Triclinic Al3GaTeSeS2 from first principles

Al3GaTeSeS2 was modelled from In4TeSeS2 (Pm; itself made from InS by substitution) by replacing In by Al, then replacing 25% of the Al by Ga in an ordered pattern.

PBEsol: plane-wave DFT (VASP), gave the structure
HSE06@PBE: hybrid DFT (GPAW), at the PBEsol geometry

Computing times, on virtual CPUs of a shared server
Method | k-points | One run
PBEsol (VASP) | 4×4×4 | not given
HSE06@PBE (GPAW) | 3×3×3 | 3.1 min on 6 CPUs
One run is the wall time to compute the 16-atom cell from scratch, at fixed geometry with those k-points, plus any analysis of its bands, orbitals and charges, which differs between methods.

The HSE06@PBE k-mesh misses a band edge, which was reached by a step of 0.08 eV along the PBEsol bands. Spin-orbit coupling is left out of the properties listed below, though the crystal holds Te. The formation energy's elemental references include the S8 molecule.

The crystal is triclinic (P1). Its primitive cell in POSCAR format:
Al3GaTeSeS2
1.0
3.7914 -5.7951 0.0062
3.7922 5.7956 -0.0066
-3.7923 -0.1514 9.387
S Se Ga Al Te
4 2 2 6 2
Direct
0.4942 0.1837 0.1787
0.9936 0.6844 0.1776
0.4155 0.2407 0.6571
0.9141 0.7386 0.6528
0.5725 0.7536 0.3252
0.075 0.2522 0.3276
0.7187 0.1589 0.3753
0.4256 0.4546 0.8765
0.2139 0.6455 0.3613
0.7612 0.3603 0.6248
0.2651 0.8565 0.6186
0.1117 0.0157 0.1248
0.6145 0.513 0.1303
0.9124 0.9476 0.8631
0.0075 0.3468 0.8524
0.5044 0.848 0.8539

At 0 K, the machine-learned potential SevenNet-l3i5 finds no imaginary vibration in a supercell of 64 atoms. Its PBEsol energy of mixing from Al4TeSeS2 and Ga4TeSeS2 in the Pm structure is −12 meV/atom.

Property | PBEsol | HSE06@PBE
Band gap (eV) | 1.53 | 2.33
Formation energy (eV/atom) | −0.556 | n/a
Volume per atom (Å³) | 25.78 | n/a

In PBEsol the gap is indirect.